Zr4Ti4Ag3Hg (I4mm)

This crystal was derived from ZrTiAg (P4/nmm) by replacing 25% of the Ag by Cu in an ordered pattern, then replacing Cu by Hg.

Structure relaxed by r2SCAN in our DFT code. Relaxed separately: the hybrid HSE06 (our DFT code), PBEsol (VASP) and the machine-learned potential SevenNet-l3i5.

Computing times, on virtual CPUs of a shared AMD EPYC server
Method | k-points | One run
r2SCAN (our DFT code) | 6×6×6 | 98 s on 1 CPU
r2SCAN (VASP) | 6×6×6 | not given
PBEsol (VASP) | 6×6×6 | not given
r2SCAN+SOC (our DFT code) | 6×6×6 | 3.2 min on 2 CPUs
HSE06 (our DFT code) | 6×6×6 | 89 s on 12 CPUs
SevenNet-l3i5 | n/a | under 1 s on 1 CPU
One run is the wall time to compute the 12-atom cell from scratch, at fixed geometry with those k-points, plus any analysis of its bands, orbitals and charges, which differs between methods.

HSE06 tends to make a metal's bands too wide and its moments too large, so a GGA is often nearer to measurement. The density of states is a broadened average over interpolated bands, and can be 20% or more from the value at the Fermi level itself.

data_Zr4Ti4Ag3Hg
_symmetry_space_group_name_H-M 'I4mm'
_symmetry_Int_Tables_number 107
_cell_length_a 4.971
_cell_length_b 4.971
_cell_length_c 18.834
_cell_angle_alpha 90
_cell_angle_beta 90
_cell_angle_gamma 90
loop_
_atom_site_label
_atom_site_fract_x
_atom_site_fract_y
_atom_site_fract_z
Ti1 0 0 0.2189
Ti2 0 0 0.7181
Ti3 0 0.5 0.2823
Zr1 0 0 0.8744
Zr2 0 0 0.3742
Zr3 0 0.5 0.1262
Hg1 0 0 0.0389
Ag1 0 0 0.5401
Ag2 0 0.5 0.4592

Property | Method and value
Formation energy (eV/atom) | r2SCAN gives −0.078, HSE06 gives −0.076, PBEsol gives −0.100, SevenNet-l3i5 gives −0.110
Volume per atom (Å³) | r2SCAN gives 19.39, HSE06 gives 19.40, PBEsol gives 18.76, SevenNet-l3i5 gives 19.69
Bulk modulus (GPa) | SevenNet-l3i5 gives 103
Density of states within 0.4 eV of E_F (states/eV per atom) | r2SCAN gives 0.81, HSE06 gives 0.48, PBEsol gives 0.90

It has no band gap in r2SCAN, and the states at the Fermi level are mainly Ti d and Zr d. It has none in HSE06 either.

At 0 K, SevenNet-l3i5 finds no imaginary vibration in a supercell of 48 atoms.